Relaxed structures: Sc2AlN3

Shear strain was applied to Sc2AlN3 between [010] and [100]. The strain is the decrease of the right angle between them, in hundredths of a radian. Indices refer to the conventional cell of the ordered crystal (C2/m). On the cubic axes of the simpler crystal in which Sc and Al aren't told apart, [010] is of the type <110> and [100] is of the type <332>. Only the atoms relaxed in the strained cells.

Sc2AlN3 (C2/m), relaxed in HSE06 (our DFT code):
{"group": "C2/m", "cell": {"a": 10.224, "b": 3.088, "c": 8.69, "beta": 115.14}, "sites": [["Al", "4i", 0.1693, 0, 0.5818], ["N", "2b", 0, 0.5, 0], ["N", "2d", 0, 0.5, 0.5], ["N", "4i", 0.1653, 0, 0.8227], ["N", "4i", 0.1784, 0, 0.3493], ["Sc", "4i", 0.0037, 0.5, 0.2611], ["Sc", "4i", 0.1682, 0, 0.0879]]}

Sc2AlN3 (C2/m), relaxed in r2SCAN+rVV10 (our DFT code):
{"group": "C2/m", "cell": {"a": 10.227, "b": 3.089, "c": 8.694, "beta": 115.13}, "sites": [["Al", "4i", 0.169, 0, 0.582], ["N", "2b", 0, 0.5, 0], ["N", "2d", 0, 0.5, 0.5], ["N", "4i", 0.165, 0, 0.8226], ["N", "4i", 0.179, 0, 0.3495], ["Sc", "4i", 0.0042, 0.5, 0.2607], ["Sc", "4i", 0.1682, 0, 0.0875]]}

Sc2AlN3 (C2/m), +0.75% shear strain between [010] and [100], relaxed in HSE06 (our DFT code):
{"group": "P-1", "cell": {"a": 3.088, "b": 5.329, "c": 8.139, "alpha": 77.26, "beta": 79.14, "gamma": 73.59}, "sites": [["Al", "2i", 0.1705, 0.2432, 0.4182], ["N", "1d", 0.5, 0, 0], ["N", "1h", 0.5, 0.5, 0.5], ["N", "2i", 0.1661, 0.4921, 0.1773], ["N", "2i", 0.1772, 0.9924, 0.6507], ["Sc", "2i", 0.168, 0.7516, 0.9121], ["Sc", "2i", 0.4969, 0.7464, 0.2611]]}

Sc2AlN3 (C2/m), +0.75% shear strain between [010] and [100], relaxed in PBEsol (our DFT code):
{"group": "P-1", "cell": {"a": 3.08, "b": 5.315, "c": 8.118, "alpha": 77.4, "beta": 79.14, "gamma": 73.59}, "sites": [["Al", "2i", 0.1695, 0.2459, 0.4177], ["N", "1d", 0.5, 0, 0], ["N", "1h", 0.5, 0.5, 0.5], ["N", "2i", 0.1654, 0.4945, 0.1764], ["N", "2i", 0.1773, 0.9911, 0.6516], ["Sc", "2i", 0.1681, 0.7502, 0.9131], ["Sc", "2i", 0.4958, 0.7496, 0.2601]]}

Sc2AlN3 (C2/m), +0.75% shear strain between [010] and [100], relaxed in r2SCAN (our DFT code):
{"group": "P-1", "cell": {"a": 3.095, "b": 5.34, "c": 8.159, "alpha": 77.23, "beta": 79.14, "gamma": 73.58}, "sites": [["Al", "2i", 0.1707, 0.2432, 0.4181], ["N", "1d", 0.5, 0, 0], ["N", "1h", 0.5, 0.5, 0.5], ["N", "2i", 0.166, 0.4922, 0.1776], ["N", "2i", 0.1776, 0.9918, 0.6503], ["Sc", "2i", 0.168, 0.7513, 0.9123], ["Sc", "2i", 0.4967, 0.7469, 0.2609]]}

Sc2AlN3 (C2/m), +0.75% shear strain between [010] and [100], relaxed in r2SCAN+rVV10 (our DFT code):
{"group": "P-1", "cell": {"a": 3.089, "b": 5.331, "c": 8.144, "alpha": 77.25, "beta": 79.14, "gamma": 73.59}, "sites": [["Al", "2i", 0.1704, 0.2439, 0.418], ["N", "1d", 0.5, 0, 0], ["N", "1h", 0.5, 0.5, 0.5], ["N", "2i", 0.1658, 0.4927, 0.1774], ["N", "2i", 0.1777, 0.9915, 0.6505], ["Sc", "2i", 0.1681, 0.751, 0.9125], ["Sc", "2i", 0.4964, 0.7478, 0.2607]]}

Sc2AlN3 (C2/m), +1.5% shear strain between [010] and [100], relaxed in HSE06 (our DFT code):
{"group": "P-1", "cell": {"a": 3.088, "b": 5.318, "c": 8.137, "alpha": 77.33, "beta": 79.21, "gamma": 73.98}, "sites": [["Al", "2i", 0.1718, 0.2432, 0.4182], ["N", "1d", 0.5, 0, 0], ["N", "1h", 0.5, 0.5, 0.5], ["N", "2i", 0.1669, 0.4921, 0.1773], ["N", "2i", 0.1759, 0.9924, 0.6507], ["Sc", "2i", 0.1679, 0.7516, 0.9121], ["Sc", "2i", 0.4975, 0.7464, 0.2611]]}

Sc2AlN3 (C2/m), +1.5% shear strain between [010] and [100], relaxed in PBEsol (our DFT code):
{"group": "P-1", "cell": {"a": 3.08, "b": 5.304, "c": 8.116, "alpha": 77.47, "beta": 79.21, "gamma": 73.98}, "sites": [["Al", "2i", 0.1708, 0.2459, 0.4177], ["N", "1d", 0.5, 0, 0], ["N", "1h", 0.5, 0.5, 0.5], ["N", "2i", 0.1662, 0.4945, 0.1763], ["N", "2i", 0.176, 0.9911, 0.6516], ["Sc", "2i", 0.168, 0.7502, 0.9131], ["Sc", "2i", 0.4964, 0.7497, 0.2601]]}

Sc2AlN3 (C2/m), +1.5% shear strain between [010] and [100], relaxed in r2SCAN (our DFT code):
{"group": "P-1", "cell": {"a": 3.095, "b": 5.329, "c": 8.157, "alpha": 77.3, "beta": 79.22, "gamma": 73.98}, "sites": [["Al", "2i", 0.1721, 0.2432, 0.4181], ["N", "1d", 0.5, 0, 0], ["N", "1h", 0.5, 0.5, 0.5], ["N", "2i", 0.1668, 0.4922, 0.1776], ["N", "2i", 0.1763, 0.9918, 0.6503], ["Sc", "2i", 0.1678, 0.7513, 0.9124], ["Sc", "2i", 0.4974, 0.747, 0.2609]]}

Sc2AlN3 (C2/m), +1.5% shear strain between [010] and [100], relaxed in r2SCAN+rVV10 (our DFT code):
{"group": "P-1", "cell": {"a": 3.09, "b": 5.32, "c": 8.142, "alpha": 77.32, "beta": 79.22, "gamma": 73.98}, "sites": [["Al", "2i", 0.1717, 0.2439, 0.418], ["N", "1d", 0.5, 0, 0], ["N", "1h", 0.5, 0.5, 0.5], ["N", "2i", 0.1667, 0.4927, 0.1774], ["N", "2i", 0.1764, 0.9914, 0.6505], ["Sc", "2i", 0.1679, 0.751, 0.9125], ["Sc", "2i", 0.4971, 0.7478, 0.2607]]}

Sc2AlN3 (C2/m), +2.25% shear strain between [010] and [100], relaxed in HSE06 (our DFT code):
{"group": "P-1", "cell": {"a": 3.089, "b": 5.307, "c": 8.135, "alpha": 77.4, "beta": 79.28, "gamma": 74.38}, "sites": [["Al", "2i", 0.173, 0.2432, 0.4182], ["N", "1d", 0.5, 0, 0], ["N", "1h", 0.5, 0.5, 0.5], ["N", "2i", 0.1677, 0.4921, 0.1773], ["N", "2i", 0.1746, 0.9924, 0.6507], ["Sc", "2i", 0.1677, 0.7515, 0.9121], ["Sc", "2i", 0.4981, 0.7464, 0.2611]]}

Sc2AlN3 (C2/m), +2.25% shear strain between [010] and [100], relaxed in PBEsol (our DFT code):
{"group": "P-1", "cell": {"a": 3.08, "b": 5.293, "c": 8.114, "alpha": 77.55, "beta": 79.29, "gamma": 74.38}, "sites": [["Al", "2i", 0.172, 0.2459, 0.4177], ["N", "1d", 0.5, 0, 0], ["N", "1h", 0.5, 0.5, 0.5], ["N", "2i", 0.1671, 0.4945, 0.1763], ["N", "2i", 0.1746, 0.9911, 0.6516], ["Sc", "2i", 0.1678, 0.7502, 0.9131], ["Sc", "2i", 0.497, 0.7497, 0.2601]]}

Sc2AlN3 (C2/m), +2.25% shear strain between [010] and [100], relaxed in r2SCAN (our DFT code):
{"group": "P-1", "cell": {"a": 3.095, "b": 5.318, "c": 8.155, "alpha": 77.37, "beta": 79.29, "gamma": 74.38}, "sites": [["Al", "2i", 0.1734, 0.2433, 0.4181], ["N", "1d", 0.5, 0, 0], ["N", "1h", 0.5, 0.5, 0.5], ["N", "2i", 0.1677, 0.4922, 0.1776], ["N", "2i", 0.1751, 0.9917, 0.6503], ["Sc", "2i", 0.1676, 0.7513, 0.9124], ["Sc", "2i", 0.498, 0.747, 0.2609]]}

Sc2AlN3 (C2/m), +2.25% shear strain between [010] and [100], relaxed in r2SCAN+rVV10 (our DFT code):
{"group": "P-1", "cell": {"a": 3.09, "b": 5.309, "c": 8.14, "alpha": 77.4, "beta": 79.29, "gamma": 74.38}, "sites": [["Al", "2i", 0.173, 0.2439, 0.418], ["N", "1d", 0.5, 0, 0], ["N", "1h", 0.5, 0.5, 0.5], ["N", "2i", 0.1675, 0.4927, 0.1774], ["N", "2i", 0.1751, 0.9914, 0.6505], ["Sc", "2i", 0.1677, 0.7509, 0.9125], ["Sc", "2i", 0.4977, 0.7479, 0.2607]]}

Sc2AlN3 (C2/m), +2.25% shear strain between [010] and [100], relaxed in LDA (CP2K):
{"group": "P-1", "cell": {"a": 3.055, "b": 5.25, "c": 8.047, "alpha": 77.54, "beta": 79.28, "gamma": 74.38}, "sites": [["Al", "2i", 0.172, 0.2463, 0.4174], ["N", "1d", 0.5, 0, 0], ["N", "1h", 0.5, 0.5, 0.5], ["N", "2i", 0.167, 0.4947, 0.1764], ["N", "2i", 0.1744, 0.991, 0.6515], ["Sc", "2i", 0.1679, 0.75, 0.9132], ["Sc", "2i", 0.4966, 0.7504, 0.2603]]}
